Relaxed structures: Sr2CaSbBr3

One point defect at a time was put into Sr2CaSbBr3: Ca vacancy; Sr-on-Ca antisite; Ca-on-Sr antisite. The perfect cell has 28 atoms. Its lattice was held, and the atoms relaxed.

Sr2CaSbBr3 (P4/mmm), relaxed in PBEsol:
{"group": "P4/mmm", "cell": {"a": 6.309, "c": 6.141}, "sites": [["Br", "1d", 0.5, 0.5, 0.5], ["Br", "2f", 0, 0.5, 0], ["Ca", "1a", 0, 0, 0], ["Sb", "1b", 0, 0, 0.5], ["Sr", "2e", 0, 0.5, 0.5]]}

Sr2CaSbBr3 (P4/mmm), relaxed in r2SCAN+D4:
{"group": "P4/mmm", "cell": {"a": 6.366, "c": 6.195}, "sites": [["Br", "1d", 0.5, 0.5, 0.5], ["Br", "2f", 0, 0.5, 0], ["Ca", "1a", 0, 0, 0], ["Sb", "1b", 0, 0, 0.5], ["Sr", "2e", 0, 0.5, 0.5]]}

A neutral Ca vacancy in Sr2CaSbBr3 (P4/mmm), 28-atom cell, spin-polarized, relaxed in r2SCAN:
{"group": "I4/mmm", "cell": {"a": 12.785, "c": 12.432}, "sites": [["Br", "8f", 0.25, 0.25, 0.25], ["Br", "8i", 0, 0.2724, 0], ["Br", "8j", 0, 0.2447, 0.5], ["Ca", "2b", 0, 0, 0.5], ["Ca", "4c", 0, 0.5, 0], ["Sb", "4d", 0, 0.5, 0.25], ["Sb", "4e", 0, 0, 0.2525], ["Sr", "16n", 0, 0.2504, 0.245]]}

A neutral Ca vacancy in Sr2CaSbBr3 (P4/mmm), 28-atom cell, spin-polarized, relaxed in PBEsol:
{"group": "I4/mmm", "cell": {"a": 12.619, "c": 12.282}, "sites": [["Br", "8f", 0.25, 0.25, 0.25], ["Br", "8i", 0, 0.2724, 0], ["Br", "8j", 0, 0.2456, 0.5], ["Ca", "2b", 0, 0, 0.5], ["Ca", "4c", 0, 0.5, 0], ["Sb", "4d", 0, 0.5, 0.25], ["Sb", "4e", 0, 0, 0.2522], ["Sr", "16n", 0, 0.2501, 0.2452]]}

A neutral Ca vacancy in Sr2CaSbBr3 (P4/mmm), 28-atom cell, spin-polarized, relaxed in r2SCAN+D4:
{"group": "I4/mmm", "cell": {"a": 12.732, "c": 12.39}, "sites": [["Br", "8f", 0.25, 0.25, 0.25], ["Br", "8i", 0, 0.2715, 0], ["Br", "8j", 0, 0.245, 0.5], ["Ca", "2b", 0, 0, 0.5], ["Ca", "4c", 0, 0.5, 0], ["Sb", "4d", 0, 0.5, 0.25], ["Sb", "4e", 0, 0, 0.252], ["Sr", "16n", 0, 0.2503, 0.245]]}

A neutral Sr-on-Ca antisite in Sr2CaSbBr3 (P4/mmm), 28-atom cell, relaxed in r2SCAN:
{"group": "I4/mmm", "cell": {"a": 12.785, "c": 12.432}, "sites": [["Br", "8f", 0.25, 0.25, 0.25], ["Br", "8i", 0, 0.2546, 0], ["Br", "8j", 0, 0.2518, 0.5], ["Ca", "2b", 0, 0, 0.5], ["Ca", "4c", 0, 0.5, 0], ["Sb", "4d", 0, 0.5, 0.25], ["Sb", "4e", 0, 0, 0.2558], ["Sr", "2a", 0, 0, 0], ["Sr", "16n", 0, 0.2505, 0.2514]]}

A neutral Sr-on-Ca antisite in Sr2CaSbBr3 (P4/mmm), 28-atom cell, relaxed in PBEsol:
{"group": "I4/mmm", "cell": {"a": 12.619, "c": 12.282}, "sites": [["Br", "8f", 0.25, 0.25, 0.25], ["Br", "8i", 0, 0.2547, 0], ["Br", "8j", 0, 0.2515, 0.5], ["Ca", "2b", 0, 0, 0.5], ["Ca", "4c", 0, 0.5, 0], ["Sb", "4d", 0, 0.5, 0.25], ["Sb", "4e", 0, 0, 0.2557], ["Sr", "2a", 0, 0, 0], ["Sr", "16n", 0, 0.2505, 0.2513]]}

A neutral Ca-on-Sr antisite in Sr2CaSbBr3 (P4/mmm), 28-atom cell, relaxed in r2SCAN:
{"group": "Immm", "cell": {"a": 12.432, "b": 12.785, "c": 12.785}, "sites": [["Br", "4e", 0.2447, 0.5, 0.5], ["Br", "4f", 0.2496, 0.5, 0], ["Br", "4g", 0, 0.2505, 0], ["Br", "4h", 0, 0.2549, 0.5], ["Br", "8k", 0.25, 0.25, 0.25], ["Ca", "2b", 0, 0.5, 0.5], ["Ca", "8m", 0.2495, 0.5, 0.2527], ["Sb", "4i", 0, 0, 0.2498], ["Sb", "4j", 0, 0.5, 0.2555], ["Sr", "2a", 0, 0, 0], ["Sr", "2c", 0, 0, 0.5], ["Sr", "2d", 0, 0.5, 0], ["Sr", "8l", 0, 0.2504, 0.2517]]}

A neutral Ca-on-Sr antisite in Sr2CaSbBr3 (P4/mmm), 28-atom cell, relaxed in PBEsol:
{"group": "Immm", "cell": {"a": 12.282, "b": 12.619, "c": 12.619}, "sites": [["Br", "4e", 0.2447, 0.5, 0.5], ["Br", "4f", 0.2497, 0.5, 0], ["Br", "4g", 0, 0.2504, 0], ["Br", "4h", 0, 0.255, 0.5], ["Br", "8k", 0.25, 0.25, 0.25], ["Ca", "2b", 0, 0.5, 0.5], ["Ca", "8m", 0.2495, 0.5, 0.2526], ["Sb", "4i", 0, 0, 0.2498], ["Sb", "4j", 0, 0.5, 0.2554], ["Sr", "2a", 0, 0, 0], ["Sr", "2c", 0, 0, 0.5], ["Sr", "2d", 0, 0.5, 0], ["Sr", "8l", 0, 0.2504, 0.2516]]}

A neutral Ca-on-Sr antisite in Sr2CaSbBr3 (P4/mmm), 28-atom cell, relaxed in r2SCAN+D4:
{"group": "Immm", "cell": {"a": 12.39, "b": 12.732, "c": 12.732}, "sites": [["Br", "4e", 0.2447, 0.5, 0.5], ["Br", "4f", 0.2496, 0.5, 0], ["Br", "4g", 0, 0.2505, 0], ["Br", "4h", 0, 0.2549, 0.5], ["Br", "8k", 0.25, 0.25, 0.25], ["Ca", "2b", 0, 0.5, 0.5], ["Ca", "8m", 0.2495, 0.5, 0.2526], ["Sb", "4i", 0, 0, 0.2498], ["Sb", "4j", 0, 0.5, 0.2555], ["Sr", "2a", 0, 0, 0], ["Sr", "2c", 0, 0, 0.5], ["Sr", "2d", 0, 0.5, 0], ["Sr", "8l", 0, 0.2504, 0.2516]]}
